Relaxed structures: RhNiZn2

In RhNiZn2, every Zn atom was replaced by Cu or In. Each began in the structure of RhNiZn2, and the atoms and the lattice relaxed within its symmetry.

RhNiZn2 (Fm-3m), relaxed in WC (GPAW):
{"group": "Fm-3m", "cell": {"a": 5.846}, "sites": [["Ni", "4a", 0, 0, 0], ["Rh", "4b", 0, 0, 0.5], ["Zn", "8c", 0.25, 0.25, 0.25]]}

RhNiZn2 (Fm-3m), relaxed in mBEEF (VASP):
{"group": "Fm-3m", "cell": {"a": 5.858}, "sites": [["Ni", "4a", 0, 0, 0], ["Rh", "4b", 0, 0, 0.5], ["Zn", "8c", 0.25, 0.25, 0.25]]}

RhNiCu2 (Fm-3m), spin-polarized, unstable to distortion according to a learned potential, relaxed in PBEsol (our DFT code):
{"group": "Fm-3m", "cell": {"a": 5.74}, "sites": [["Cu", "8c", 0.25, 0.25, 0.25], ["Ni", "4a", 0, 0, 0], ["Rh", "4b", 0, 0, 0.5]]}

RhNiCu2 (Fm-3m), spin-polarized, unstable to distortion according to a learned potential, relaxed in WC (GPAW):
{"group": "Fm-3m", "cell": {"a": 5.763}, "sites": [["Cu", "8c", 0.25, 0.25, 0.25], ["Ni", "4a", 0, 0, 0], ["Rh", "4b", 0, 0, 0.5]]}

RhNiCu2 (Fm-3m), spin-polarized, unstable to distortion according to a learned potential, relaxed in mBEEF (VASP):
{"group": "Fm-3m", "cell": {"a": 5.768}, "sites": [["Cu", "8c", 0.25, 0.25, 0.25], ["Ni", "4a", 0, 0, 0], ["Rh", "4b", 0, 0, 0.5]]}

RhNiIn2 (Fm-3m), relaxed in PBEsol (our DFT code):
{"group": "Fm-3m", "cell": {"a": 6.308}, "sites": [["In", "8c", 0.25, 0.25, 0.25], ["Ni", "4a", 0, 0, 0], ["Rh", "4b", 0, 0, 0.5]]}

RhNiIn2 (Fm-3m), relaxed in WC (GPAW):
{"group": "Fm-3m", "cell": {"a": 6.323}, "sites": [["In", "8c", 0.25, 0.25, 0.25], ["Ni", "4a", 0, 0, 0], ["Rh", "4b", 0, 0, 0.5]]}

RhNiIn2 (Fm-3m), relaxed in mBEEF (VASP):
{"group": "Fm-3m", "cell": {"a": 6.325}, "sites": [["In", "8c", 0.25, 0.25, 0.25], ["Ni", "4a", 0, 0, 0], ["Rh", "4b", 0, 0, 0.5]]}

RhNiCu2 (Fm-3m), held on the lattice of RhNiZn2, spin-polarized, relaxed in r2SCAN (our DFT code):
{"group": "Fm-3m", "cell": {"a": 5.846}, "sites": [["Cu", "8c", 0.25, 0.25, 0.25], ["Ni", "4a", 0, 0, 0], ["Rh", "4b", 0, 0, 0.5]]}

RhNiCu2 (Fm-3m), held on the lattice of RhNiZn2, spin-polarized, relaxed in PBEsol (our DFT code):
{"group": "Fm-3m", "cell": {"a": 5.827}, "sites": [["Cu", "8c", 0.25, 0.25, 0.25], ["Ni", "4a", 0, 0, 0], ["Rh", "4b", 0, 0, 0.5]]}

RhNiCu2 (Fm-3m), held on the lattice of RhNiZn2, spin-polarized, relaxed in WC (GPAW):
{"group": "Fm-3m", "cell": {"a": 5.846}, "sites": [["Cu", "8c", 0.25, 0.25, 0.25], ["Ni", "4a", 0, 0, 0], ["Rh", "4b", 0, 0, 0.5]]}

RhNiCu2 (Fm-3m), held on the lattice of RhNiZn2, spin-polarized, relaxed in mBEEF (VASP):
{"group": "Fm-3m", "cell": {"a": 5.858}, "sites": [["Cu", "8c", 0.25, 0.25, 0.25], ["Ni", "4a", 0, 0, 0], ["Rh", "4b", 0, 0, 0.5]]}
